Relaxed structures: GeBi2SeTe3

A second layer was laid on a sheet of GeBi2SeTe3, in different stackings. The atoms and the in-plane lattice relaxed, and the threefold axis kept the layers from sliding.

A sheet of GeBi2SeTe3, two layers, parallel, Se over Bi, relaxed in rVV10:
14
Lattice="4.3236 0 0 -2.1618 3.7443 0 0 0 38.8146" pbc="T T F"
Se 0 2.496 6.506
Ge 0 0 7.625
Te 2.162 1.248 9.956
Bi 0 2.496 11.789
Te 0 0 13.921
Bi 2.162 1.248 16.081
Te 0 2.496 17.889
Se 2.162 1.248 20.941
Ge 0 2.496 22.083
Te 0 0 24.367
Bi 2.162 1.248 26.198
Te 0 2.496 28.335
Bi 0 0 30.49
Te 2.162 1.248 32.292

A sheet of GeBi2SeTe3, two layers, parallel, Se over Te, relaxed in rVV10:
14
Lattice="4.3192 0 0 -2.1596 3.7405 0 0 0 39.5146" pbc="T T F"
Se 0 2.494 6.537
Ge 0 0 7.658
Te 2.16 1.247 9.991
Bi 0 2.494 11.827
Te 0 0 13.962
Bi 2.16 1.247 16.126
Te 0 2.494 17.944
Se 0 2.494 21.592
Ge 0 0 22.723
Te 2.16 1.247 25.031
Bi 0 2.494 26.862
Te 0 0 29.001
Bi 2.16 1.247 31.157
Te 0 2.494 32.961

A sheet of GeBi2SeTe3, two layers, turned 180°, Se over Bi, relaxed in rVV10:
14
Lattice="4.326 0 0 -2.163 3.7464 0 0 0 38.8146" pbc="T T F"
Se 0 2.498 6.609
Ge 0 0 7.727
Te 2.163 1.249 10.058
Bi 0 2.498 11.89
Te 0 0 14.023
Bi 2.163 1.249 16.185
Te 0 2.498 17.995
Se 2.163 1.249 20.834
Ge 0 0 21.983
Te 0 2.498 24.265
Bi 2.163 1.249 26.097
Te 0 0 28.232
Bi 0 2.498 30.387
Te 2.163 1.249 32.188

A sheet of GeBi2SeTe3, two layers, turned 180°, Se over a deeper Te, relaxed in rVV10:
14
Lattice="4.3273 0 0 -2.1636 3.7475 0 0 0 38.8146" pbc="T T F"
Se 0 2.498 6.594
Ge 0 0 7.712
Te 2.164 1.249 10.046
Bi 0 2.498 11.879
Te 0 0 14.011
Bi 2.164 1.249 16.177
Te 0 2.498 17.982
Se 0 0 20.852
Ge 0 2.498 21.995
Te 2.164 1.249 24.278
Bi 0 0 26.109
Te 0 2.498 28.243
Bi 2.164 1.249 30.398
Te 0 0 32.198
